Crystal record: La3TiSc2O9 (Cmmm)

La3TiSc2O9 was derived from La3TiAl2O9 (Cmmm; itself made from LaAlO3 by substitution) by replacing Al by Sc.

r2SCAN: meta-GGA DFT (VASP), gave the structure
MACE-MPA-0: machine-learned potential, relaxed for itself
LAK: meta-GGA DFT (VASP), at the r2SCAN geometry

Computing times, on virtual CPUs of a shared Intel Xeon server
Method | k-points | One run
r2SCAN (VASP) | 6×6×8 | 13 min on 16 CPUs
LAK (VASP) | 6×6×8 | 47 min on 16 CPUs
MACE-MPA-0 | n/a | under 1 s on 1 CPU
One run is the wall time to compute the 15-atom cell from scratch, at fixed geometry with those k-points, plus any analysis of its bands, orbitals and charges, which differs between methods.

A machine-learned potential finds that this structure, once disturbed, distorts and gains at least 85 meV per atom. r2SCAN tends to overstate a metal's moments. r2SCAN often misses the gap of magnetic compounds like this one. The density of states is a broadened average over interpolated bands, and can be 20% or more from the value at the Fermi level itself. The spins were started parallel, and another order may lie lower.

The crystal is orthorhombic (Cmmm). Its primitive cell in extended XYZ format, in Å:
15
Lattice="7.2493 5.4335 0 -9.0595 -0.0023 0 0 0 3.9873" pbc="T T T"
O 4.838 4.63 1.994
O -4.53 -0.001 0
O 3.625 2.717 0
O -6.649 0.801 1.994
O 0.855 1.87 0
O -0.005 4.448 0
O -0.905 2.716 1.994
O -2.665 3.562 0
O -1.805 0.983 0
Sc 4.526 4.526 0
Sc -6.336 0.905 0
Ti -0.905 2.716 0
La 1.608 3.553 1.994
La 0 0 1.994
La -3.418 1.878 1.994

Method | Formation energy (eV/atom) | Spin moment per atom (μB) | Volume per atom (Å³) | Density of states within 0.4 eV of E_F (states/eV per atom)
r2SCAN | −3.635 | 0.06 | 13.08 | 0.40
MACE-MPA-0 | −3.480 | n/a | 13.09 | n/a
LAK | n/a | 0.06 | n/a | 0.35

It has no band gap in r2SCAN, and the states at the Fermi level are mainly Ti d and La f. r2SCAN in the program GPAW has no result, as it didn't converge within the allowed steps.

At 0 K, MACE-MPA-0 finds it unstable, with imaginary vibration at the zone centre (down to 164i cm⁻¹).